Relaxed structures: Bi5SbSeTe5

One point defect at a time was put into Bi5SbSeTe5: Te vacancy (site 1 of 5); Bi vacancy (site 1 of 5); Sb interstitial. The perfect cell has 36 atoms. Its lattice was held, and the atoms relaxed.

Bi5SbSeTe5 (P3m1), relaxed in PBE+D3(BJ) (Quantum ESPRESSO):
{"group": "P3m1", "cell": {"a": 4.362, "c": 23.469}, "sites": [["Bi", "1a", 0, 0, 0.8695], ["Bi", "1b", "1/3", "2/3", 0.4662], ["Bi", "1b", "1/3", "2/3", 0.7176], ["Bi", "1c", "2/3", "1/3", 0.2884], ["Bi", "1c", "2/3", "1/3", 0.5394], ["Sb", "1a", 0, 0, 0.1215], ["Se", "1c", "2/3", "1/3", 0.7931], ["Te", "1a", 0, 0, 0.3637], ["Te", "1a", 0, 0, 0.6428], ["Te", "1b", "1/3", "2/3", 0.2032], ["Te", "1b", "1/3", "2/3", 0.9437], ["Te", "1c", "2/3", "1/3", 0.0508]]}

A neutral Te vacancy (site 1 of 5) in Bi5SbSeTe5 (P3m1), 36-atom cell, relaxed in PBE+D3(BJ) (Quantum ESPRESSO):
{"group": "P31m", "cell": {"a": 7.555, "c": 23.469}, "sites": [["Bi", "1a", 0, 0, 0.462], ["Bi", "1a", 0, 0, 0.7188], ["Bi", "2b", "1/3", "2/3", 0.4612], ["Bi", "2b", "1/3", "2/3", 0.7115], ["Bi", "3c", 0, 0.3355, 0.1279], ["Bi", "3c", 0, 0.666, 0.535], ["Bi", "3c", 0, 0.6671, 0.2807], ["Sb", "3c", 0, 0.3191, 0.8811], ["Se", "1a", 0, 0, 0.2048], ["Se", "2b", "1/3", "2/3", 0.2056], ["Te", "2b", "1/3", "2/3", 0.9462], ["Te", "3c", 0, 0.3284, 0.6382], ["Te", "3c", 0, 0.333, 0.356], ["Te", "3c", 0, 0.6554, 0.7994], ["Te", "3c", 0, 0.6723, 0.0539]]}

A neutral Bi vacancy (site 1 of 5) in Bi5SbSeTe5 (P3m1), 36-atom cell, relaxed in PBE+D3(BJ) (Quantum ESPRESSO):
{"group": "P31m", "cell": {"a": 7.555, "c": 23.469}, "sites": [["Bi", "1a", 0, 0, 0.4695], ["Bi", "2b", "1/3", "2/3", 0.4641], ["Bi", "2b", "1/3", "2/3", 0.7097], ["Bi", "3c", 0, 0.3341, 0.1286], ["Bi", "3c", 0, 0.654, 0.5414], ["Bi", "3c", 0, 0.6664, 0.2829], ["Sb", "3c", 0, 0.3411, 0.8727], ["Se", "1a", 0, 0, 0.2082], ["Se", "2b", "1/3", "2/3", 0.2078], ["Te", "1a", 0, 0, 0.9438], ["Te", "2b", "1/3", "2/3", 0.9458], ["Te", "3c", 0, 0.3246, 0.6383], ["Te", "3c", 0, 0.3296, 0.359], ["Te", "3c", 0, 0.6677, 0.0542], ["Te", "3c", 0, 0.6742, 0.7936]]}

A neutral Sb interstitial in Bi5SbSeTe5 (P3m1), 36-atom cell, relaxed in PBE+D3(BJ) (Quantum ESPRESSO):
37
Lattice="6.5431 3.7777 0 6.5431 -3.7777 0 0 0 -23.4691" pbc="T T T"
Te 9.465 -0.506 -22.812
Sb 5.303 2.005 -22.296
Te 6.289 -1.266 -21.948
Te 2.088 -1.023 -21.948
Sb 6.442 -3.685 -20.322
Sb 4.247 0.084 -20.316
Sb 8.463 0.188 -20.216
Te 8.658 -2.376 -18.438
Te 10.775 1.281 -18.446
Te 6.389 1.364 -18.348
Bi 2.098 -1.173 -16.497
Bi 6.449 -1.201 -16.495
Bi 10.789 -1.176 -16.461
Te 6.49 -3.719 -14.733
Te 4.298 0.04 -14.734
Te 8.617 0.082 -14.742
Bi 4.37 -2.518 -12.497
Bi 2.193 1.261 -12.5
Bi 6.546 1.264 -12.482
Bi 2.198 -1.26 -10.793
Bi 6.561 -1.269 -10.796
Bi 4.372 2.514 -10.793
Te 4.472 -0.066 -8.524
Te 8.823 -0.067 -8.519
Te 6.641 3.701 -8.52
Bi 2.295 1.179 -6.792
Bi 6.653 1.183 -6.786
Bi 11.018 1.182 -6.79
Se 6.705 -1.355 -5.072
Se 4.482 2.43 -5.101
Se 8.866 2.404 -5.071
Bi 4.538 -0.115 -3.36
Bi 6.696 3.652 -3.359
Bi 8.918 -0.133 -3.329
Te 4.575 -2.565 -1.606
Te 2.31 1.051 -1.631
Te 6.733 1.129 -1.641
